Relaxed structures: NaYS2

In NaYS2, every S atom was replaced by O or Se. Each began in the structure of NaYS2, and the atoms and the lattice relaxed within its symmetry.

NaYS2 (R-3m), relaxed in LDA (VASP):
{"group": "R-3m", "cell": {"a": 3.899, "c": 19.385}, "sites": [["Na", "3a", 0, 0, 0], ["S", "6c", 0, 0, 0.2437], ["Y", "3b", 0, 0, 0.5]]}

NaYS2 (R-3m), relaxed in LAK (VASP):
{"group": "R-3m", "cell": {"a": 3.999, "c": 19.818}, "sites": [["Na", "3a", 0, 0, 0], ["S", "6c", 0, 0, 0.2435], ["Y", "3b", 0, 0, 0.5]]}

NaYO2 (R-3m), relaxed in LAK (VASP):
{"group": "R-3m", "cell": {"a": 3.426, "c": 16.467}, "sites": [["Na", "3a", 0, 0, 0], ["O", "6c", 0, 0, 0.2383], ["Y", "3b", 0, 0, 0.5]]}

NaYSe2 (R-3m), relaxed in LDA (VASP):
{"group": "R-3m", "cell": {"a": 4.048, "c": 20.295}, "sites": [["Na", "3a", 0, 0, 0], ["Se", "6c", 0, 0, 0.2447], ["Y", "3b", 0, 0, 0.5]]}

NaYSe2 (R-3m), relaxed in LAK (VASP):
{"group": "R-3m", "cell": {"a": 4.165, "c": 20.871}, "sites": [["Na", "3a", 0, 0, 0], ["Se", "6c", 0, 0, 0.2442], ["Y", "3b", 0, 0, 0.5]]}

NaYSe2 (R-3m), held on the lattice of NaYS2, relaxed in PBEsol (Quantum ESPRESSO):
{"group": "R-3m", "cell": {"a": 3.935, "c": 19.766}, "sites": [["Na", "3a", 0, 0, 0], ["Se", "6c", 0, 0, 0.2477], ["Y", "3b", 0, 0, 0.5]]}

NaYSe2 (R-3m), held on the lattice of NaYS2, relaxed in LAK (VASP):
{"group": "R-3m", "cell": {"a": 3.999, "c": 19.817}, "sites": [["Na", "3a", 0, 0, 0], ["Se", "6c", 0, 0, 0.2486], ["Y", "3b", 0, 0, 0.5]]}
